Crystal record: FePb2C6As6 (P-31m)

FePb2C6As6 was derived from FePb2C6N6 (P-3) by replacing N by As.

How was it computed?
Our DFT code relaxed the cell in r2SCAN+rVV10, with our DFT code's soft PAW datasets, plane waves to 500 eV, Gaussian smearing of 0.1 eV. That geometry also served for the hybrid HISS (our DFT code). A copy was also relaxed with rVV10 (VASP).

Computing times, on virtual CPUs of a shared AMD EPYC server
Method | k-points | One run
r2SCAN+rVV10 (our DFT code) | 4×4×5 | 44 s on 1 CPU
r2SCAN+rVV10 (VASP) | 4×4×5 | not given
rVV10 (VASP) | 4×4×5 | not given
mBEEF (VASP) | 4×4×5 | not given
r2SCAN (VASP) | 4×4×5 | not given
HSE06 (VASP) | 3×3×3 | not given
HISS (our DFT code) | 4×4×5 | 46 s on 6 CPUs
PBEsol+DMFT (w2dynamics) | 8×4×4 | not given
One run is the wall time to compute the 15-atom cell from scratch, at fixed geometry with those k-points, plus any analysis of its bands, orbitals and charges, which differs between methods. DMFT's k-points and times are for primitive cells, which can have fewer atoms, and one run covers its bands and all the iterations of its loop.

An atom moved by 0.9 Å as the cell relaxed, so its bonds may not be those that it was built with. The cell's proportions changed by 33% as it relaxed. A machine-learned potential finds that this structure, once disturbed, distorts and gains at least 451 meV per atom. The properties listed below are for a state with no moment on Fe. The formation energy's elemental references include diamond-cubic C. HISS tends to make a metal's bands too wide and its moments too large, so a GGA is often nearer to measurement. HISS is a doubly range-separated hybrid on PBE, with exact exchange only at middle range. The density of states is a broadened average over interpolated bands, and can be 20% or more from the value at the Fermi level itself.

Where are the atoms?
The crystal is trigonal (P-31m). Its primitive cell in POSCAR format:
FePb2C6As6
1.0
8.5063 0 0
-4.2531 7.3667 0
0 0 4.9468
C As Fe Pb
6 6 1 2
Direct
0 0.2076 0.9734
0 0.7924 0.0266
0.7924 0.7924 0.9734
0.2076 0.2076 0.0266
0.2076 0 0.9734
0.7924 0 0.0266
0 0.4008 0.8085
0 0.5992 0.1915
0.5992 0.5992 0.8085
0.4008 0.4008 0.1915
0.4008 0 0.8085
0.5992 0 0.1915
0 0 0
0.3333 0.6667 0.5
0.6667 0.3333 0.5

What does the calculation predict?
Formation energy (eV/atom): r2SCAN+rVV10 gives 1.211, rVV10 gives 1.147
Volume per atom (Å³): r2SCAN+rVV10 gives 20.67, rVV10 gives 21.95
Density of states within 0.4 eV of E_F (states/eV per atom): r2SCAN+rVV10 gives 0.45, rVV10 gives 0.52, HISS gives 0.34

It has no band gap in r2SCAN+rVV10. It has none in HISS either. Dynamical mean-field theory (PBEsol+DMFT in w2dynamics; U = 7.2 eV and J = 0.82 eV on Fe d; a static U of 2 eV on As p) describes the paramagnet at 600 K. Such results depend on U and J, and some true Mott insulators stay metals. The paramagnet is a Fermi liquid. It has a mass enhancement of 1.1 and no large unscreened d moment.

What is known of its stability?
In r2SCAN+rVV10 it is unstable against its elements.